LiInSe2 (P3m1)

This crystal was modelled from LiInTe2 (P3m1; itself made from ZnTe by substitution) by replacing Te by Se.

We optimised the atoms and lattice with plane-wave PBEsol in VASP, keeping the symmetry. We then ran the hybrid HSE06 (PySCF) and SCAN (GPAW) on the result. For comparison we relaxed it with the machine-learned potential PET-MAD-S 1.6.

Computing times, on virtual CPUs of a shared server
Method | k-points | One run
PBEsol (VASP) | 8×8×4 | not given
SCAN (GPAW) | 8×8×4 | 96 s on 2 CPUs
HSE06 (PySCF) | 5×5×3 | not given
PET-MAD-S 1.6 | n/a | under 1 s on 1 CPU
One run is the wall time to compute the 4-atom cell from scratch, at fixed geometry with those k-points, plus any analysis of its bands, orbitals and charges, which differs between methods.

The crystal is trigonal (P3m1). Its primitive cell in fractional coordinates:
a, b, c = 4.172, 4.172, 6.81 Å; α, β, γ = 90°, 90°, 120°
Li 0.3333 0.6667 0.5377
In 0.6667 0.3333 0.9672
Se 0.6667 0.3333 0.6037
Se 0.3333 0.6667 0.1414

Li has 4 Se at 2.45 to 2.70 Å; In has 4 Se at 2.48 to 2.69 Å.

Property | Method and value
Band gap (eV) | PBEsol gives 0.14, HSE06 gives 0.90, SCAN gives 0.57
Formation energy (eV/atom) | PBEsol gives −0.766, PET-MAD-S 1.6 gives −0.973
Volume per atom (Å³) | PBEsol gives 25.67, PET-MAD-S 1.6 gives 26.28
Bulk modulus (GPa) | PBEsol gives 31, PET-MAD-S 1.6 gives 31
Shear modulus (GPa) | PBEsol gives 11, PET-MAD-S 1.6 gives 13
Debye temperature from elasticity (K) | PBEsol gives 180, PET-MAD-S 1.6 gives 194
Highest TO phonon at Γ (cm⁻¹) | PBEsol gives 400, PET-MAD-S 1.6 gives 388

The PBEsol gap is so narrow that the bands may be crossed or inverted.

A sample of this composition has been made, with a cell that fits Pna21 (Atuchin et al., 2022).

At 0 K, PBEsol finds no imaginary vibration at the zone centre.